Relaxed structures: SiS2

Films of SiS2 with (110) faces were cut to different thicknesses. Each has the bulk's composition, and bare surfaces. The in-plane lattice was held at the bulk's, and all atoms relaxed.

The (110) surface of SiS2 (I-42d), 7.8 Å film, relaxed in PBEsol:
12
Lattice="5.8005 0 0 -0.582 5.7713 0 0 0 19.0284" pbc="T T F"
S 4.895 1.097 5.832
S 1.712 3.49 6.712
Si -0.173 2.516 6.944
Si 2.644 2.896 8.54
S 4.661 3.624 8.467
S 2.208 0.804 8.624
S 1.917 3.69 10.405
Si 2.935 0.011 10.489
S 4.952 0.739 10.562
Si -0.464 5.402 12.085
S 2.003 0.605 12.316
S 4.604 3.982 13.197

The (110) surface of SiS2 (I-42d), 9.7 Å film, relaxed in PBEsol:
15
Lattice="5.8005 0 0 -0.582 5.7713 0 0 0 20.9736" pbc="T T F"
S 4.892 1.115 5.819
S 1.723 3.487 6.706
Si -0.167 2.521 6.943
Si 2.655 2.901 8.538
S 4.676 3.611 8.486
S 2.205 0.808 8.619
S 1.869 3.688 10.376
Si 2.892 0.007 10.487
S 4.928 0.656 10.597
S 2.026 0.611 12.354
Si 5.208 5.724 12.436
S 4.704 3.642 12.487
Si 0.084 2.799 14.03
S 5.114 0.822 14.267
S 1.409 3.678 15.154

The (110) surface of SiS2 (I-42d), 11.7 Å film, relaxed in PBEsol:
18
Lattice="5.8005 0 0 -0.582 5.7713 0 0 0 22.9188" pbc="T T F"
S 4.894 1.114 5.817
S 1.723 3.486 6.711
Si -0.167 2.52 6.943
Si 2.654 2.895 8.542
S 4.675 3.608 8.486
S 2.207 0.8 8.612
S 1.874 3.677 10.385
Si 2.301 5.768 10.483
S 4.917 0.661 10.595
S 2.017 0.661 12.324
Si 5.201 5.768 12.436
S 4.774 3.677 12.534
S 5.108 0.8 14.307
Si -0.246 2.895 14.377
S 1.775 3.608 14.433
Si 2.734 2.52 15.976
S 4.623 3.486 16.208
S 1.993 1.114 17.101

The (110) surface of SiS2 (I-42d), 13.6 Å film, relaxed in PBEsol:
21
Lattice="5.8005 0 0 -0.582 5.7713 0 0 0 24.864" pbc="T T F"
S 4.899 1.12 5.814
S 1.73 3.489 6.71
Si -0.161 2.524 6.942
Si 2.66 2.899 8.541
S 4.682 3.61 8.486
S 2.211 0.805 8.615
S 1.879 3.681 10.384
Si 2.889 0.001 10.486
S 4.926 0.662 10.588
S 2.028 0.658 12.333
Si 5.793 0.007 12.432
S 4.767 3.687 12.531
S 5.055 0.804 14.276
Si 5.508 2.897 14.378
S 1.744 3.533 14.48
S 4.64 3.491 16.249
Si 2.601 2.834 16.323
S 2.096 0.751 16.378
Si 2.692 5.678 17.922
S 1.921 3.7 18.153
S 4.595 0.784 19.05
